Relaxed structures: Fe2InB2

In Fe2InB2, every Fe atom was replaced by Cr, Mn or Co. Each began in the structure of Fe2InB2, and the atoms and the lattice relaxed within its symmetry.

Fe2InB2 (Cmmm), spin-polarized, relaxed in r2SCAN:
{"group": "Cmmm", "cell": {"a": 2.939, "b": 12.271, "c": 2.885}, "sites": [["B", "4j", 0, 0.2874, 0.5], ["Fe", "4i", 0, 0.1601, 0], ["In", "2c", 0, 0.5, 0.5]]}

Fe2InB2 (Cmmm), spin-polarized, relaxed in PBEsol:
{"group": "Cmmm", "cell": {"a": 2.915, "b": 12.242, "c": 2.835}, "sites": [["B", "4j", 0, 0.2886, 0.5], ["Fe", "4i", 0, 0.1611, 0], ["In", "2c", 0, 0.5, 0.5]]}

Fe2InB2 (Cmmm), spin-polarized, relaxed in HSE06:
{"group": "Cmmm", "cell": {"a": 2.993, "b": 12.219, "c": 2.926}, "sites": [["B", "4j", 0, 0.2865, 0.5], ["Fe", "4i", 0, 0.1604, 0], ["In", "2c", 0, 0.5, 0.5]]}

Cr2InB2 (Cmmm), relaxed in PBEsol:
{"group": "Cmmm", "cell": {"a": 2.915, "b": 12.383, "c": 2.927}, "sites": [["B", "4j", 0, 0.2884, 0.5], ["Cr", "4i", 0, 0.1612, 0], ["In", "2c", 0, 0.5, 0.5]]}

Cr2InB2 (Cmmm), relaxed in HSE06:
{"group": "Cmmm", "cell": {"a": 2.909, "b": 12.42, "c": 2.91}, "sites": [["B", "4j", 0, 0.2894, 0.5], ["Cr", "4i", 0, 0.1622, 0], ["In", "2c", 0, 0.5, 0.5]]}

Mn2InB2 (Cmmm), relaxed in r2SCAN:
{"group": "Cmmm", "cell": {"a": 2.877, "b": 12.493, "c": 2.868}, "sites": [["B", "4j", 0, 0.2888, 0.5], ["In", "2c", 0, 0.5, 0.5], ["Mn", "4i", 0, 0.1628, 0]]}

Mn2InB2 (Cmmm), relaxed in HSE06:
{"group": "Cmmm", "cell": {"a": 2.887, "b": 12.412, "c": 2.834}, "sites": [["B", "4j", 0, 0.2892, 0.5], ["In", "2c", 0, 0.5, 0.5], ["Mn", "4i", 0, 0.1636, 0]]}

Co2InB2 (Cmmm), relaxed in PBEsol:
{"group": "Cmmm", "cell": {"a": 2.998, "b": 11.8, "c": 2.841}, "sites": [["B", "4j", 0, 0.2882, 0.5], ["Co", "4i", 0, 0.1617, 0], ["In", "2c", 0, 0.5, 0.5]]}

Co2InB2 (Cmmm), relaxed in HSE06:
{"group": "Cmmm", "cell": {"a": 3.015, "b": 11.637, "c": 2.855}, "sites": [["B", "4j", 0, 0.2875, 0.5], ["Co", "4i", 0, 0.1624, 0], ["In", "2c", 0, 0.5, 0.5]]}
